Relaxed structures: GeTe

The outermost plane of Ge on both faces of a (100) film of GeTe was replaced by Cd, Sn or Pb. The film has 8 atoms in its cell. They relaxed, at the in-plane lattice that an earlier step gave it.

A (100) film of GeTe, about 12 Å thick, relaxed in rev-vdW-DF2 (VASP):
8
Lattice="4.2298 0 0 0 4.3104 0 0 0 21.9987" pbc="T T F"
Te 1.057 1.069 6.432
Ge 3.172 2.983 6.724
Ge 1.057 0.855 9.213
Te 3.172 3.214 9.482
Te 1.057 1.097 12.516
Ge 3.172 3.456 12.786
Ge 1.057 1.327 15.275
Te 3.172 3.241 15.567

A (100) film of GeTe, about 12 Å thick, with Cd for the outermost Ge, relaxed in rev-vdW-DF2 (VASP):
8
Lattice="4.2298 0 0 0 4.3104 0 0 0 22.2439" pbc="T T F"
Te 1.057 0.851 6.402
Cd 3.172 2.943 6.815
Ge 1.057 0.818 9.315
Te 3.172 3.212 9.697
Te 1.057 1.099 12.547
Ge 3.172 3.492 12.929
Cd 1.057 1.368 15.429
Te 3.172 3.459 15.842

A (100) film of GeTe, about 12 Å thick, with Sn for the outermost Ge, relaxed in rev-vdW-DF2 (VASP):
8
Lattice="4.2298 0 0 0 4.3104 0 0 0 22.2439" pbc="T T F"
Te 1.057 1.056 6.536
Sn 3.172 3.191 6.731
Ge 1.057 0.965 9.406
Te 3.172 3.226 9.694
Te 1.057 1.084 12.55
Ge 3.172 3.346 12.838
Sn 1.057 1.119 15.513
Te 3.172 3.254 15.708

A (100) film of GeTe, about 12 Å thick, with Pb for the outermost Ge, relaxed in rev-vdW-DF2 (VASP):
8
Lattice="4.2298 0 0 0 4.3104 0 0 0 22.2439" pbc="T T F"
Te 1.057 0.974 6.385
Pb 3.172 3.119 6.728
Ge 1.057 0.872 9.348
Te 3.172 3.192 9.762
Te 1.057 1.119 12.482
Ge 3.172 3.438 12.896
Pb 1.057 1.191 15.516
Te 3.172 3.337 15.859
